Relaxed structures: Ga3PAs2

In Ga3PAs2, one P atom in 5 was replaced by S or Se. All runs used one cell of 30 atoms, in which the atoms and the lattice relaxed.

S substituting for P in Ga3PAs2 (Imm2), 1 in 5, relaxed in PBEsol (VASP):
30
Lattice="-5.9752 5.9313 -2.7957 5.9752 5.9313 2.7957 7.9693 0 -5.5965" pbc="T T T"
As 3.99 3.975 -6.992
As 3.99 7.888 -6.992
Ga 7.966 1.979 -5.591
Ga 7.966 9.884 -5.591
Ga 0.013 5.931 -5.515
Ga 3.981 5.931 -5.512
Ga 7.962 5.931 -5.524
As 5.964 1.959 -4.199
P -1.976 5.931 -4.192
P 1.998 5.931 -4.2
P 5.977 5.931 -4.213
P 9.941 5.931 -4.194
As 5.964 9.904 -4.199
Ga -1.995 4.01 -2.824
Ga 2.003 4.02 -2.82
Ga 5.982 4.016 -2.84
Ga 9.948 4.005 -2.831
Ga 2.003 7.842 -2.82
Ga 5.982 7.847 -2.84
Ga -1.995 7.853 -2.824
Ga 9.948 7.857 -2.831
As 7.959 3.947 -1.4
As 0.003 3.971 -1.413
As 4 3.952 -1.403
As 0.003 7.892 -1.413
As 4 7.91 -1.403
As 7.959 7.916 -1.4
Ga 3.907 5.931 0.03
Ga 8.049 5.931 0.022
S 5.978 5.931 1.385

Se substituting for P in Ga3PAs2 (Imm2), 1 in 5, relaxed in PBEsol (VASP):
30
Lattice="-5.9921 5.9487 -2.805 5.9921 5.9487 2.805 7.993 0 -5.6173" pbc="T T T"
As 4.017 3.982 -7.01
As 4.017 7.915 -7.01
Ga 7.989 2.05 -5.562
Ga 7.989 9.848 -5.562
Ga 0.035 5.949 -5.528
Ga 3.99 5.949 -5.531
Ga 7.972 5.949 -5.545
As 5.976 1.973 -4.192
P -1.955 5.949 -4.21
P 2.012 5.949 -4.209
P 5.985 5.949 -4.229
P 9.947 5.949 -4.206
As 5.976 9.924 -4.192
Ga -2 4.021 -2.838
Ga 2.004 4.022 -2.84
Ga 5.989 4.038 -2.844
Ga 9.993 4.014 -2.845
Ga -2 7.876 -2.838
Ga 2.004 7.876 -2.84
Ga 5.989 7.859 -2.844
Ga 9.993 7.884 -2.845
As 0.002 3.995 -1.421
As 3.995 3.959 -1.417
As 7.991 3.956 -1.428
As 0.002 7.902 -1.421
As 3.995 7.939 -1.417
As 7.991 7.942 -1.428
Ga 3.843 5.949 -0.01
Ga 8.142 5.949 -0.026
Se 5.995 5.949 1.385
